Orthorhombic InGa2AuSb4 from first principles

This crystal was derived from InGa2AlSb4 (Pmm2; itself made from GaSb by substitution) by replacing Al by Au.

Method
We optimised the atoms and lattice with plane-wave PBEsol in our DFT code, keeping the symmetry. For comparison we relaxed it with the machine-learned potential PET-OMat-S and r2SCAN (our DFT code).

Computing times, on virtual CPUs of a shared Intel Xeon (Granite Rapids) server
Method | k-points | One run
PBEsol (our DFT code) | 8×8×3 | 2.5 min on 2 CPUs
r2SCAN (our DFT code) | 8×8×3 | 2.2 min on 2 CPUs
HSE06 (VASP) | 5×5×2 | not given
PET-OMat-S | n/a | under 1 s on 1 CPU
One run is the wall time to compute the 8-atom cell from scratch, at fixed geometry with those k-points, plus any analysis of its bands, orbitals and charges, which differs between methods.

The density of states is a broadened average over interpolated bands, and can be 20% or more from the value at the Fermi level itself.

Structure
Orthorhombic, Pmm2 (No. 25), with a = 4.320 Å, b = 4.339 Å, c = 12.760 Å
Au 1a (0, 0, 0.0093)
Ga 1a (0, 0, 0.4909), 1d (1/2, 1/2, 0.2511)
In 1d (1/2, 1/2, 0.7477)
Sb 1b (0, 1/2, 0.8878), 1c (1/2, 0, 0.6101), 1b (0, 1/2, 0.3714), 1c (1/2, 0, 0.1317)

Properties
Method | Formation energy (eV/atom) | Volume per atom (Å³) | Bulk modulus (GPa) | Density of states at E_F (states/eV per atom)
PBEsol | −0.005 | 29.90 | n/a | 0.42
PET-OMat-S | −0.049 | 31.51 | 43 | n/a
r2SCAN | −0.104 | 30.33 | n/a | 0.38

It has no band gap in PBEsol. With 11×11×4 k-points in place of 8×8×3, PBEsol gives a density of states at E_F of 0.38 states/eV per atom.

Stability
At 0 K, PET-OMat-S finds no imaginary vibration in a supercell of 32 atoms.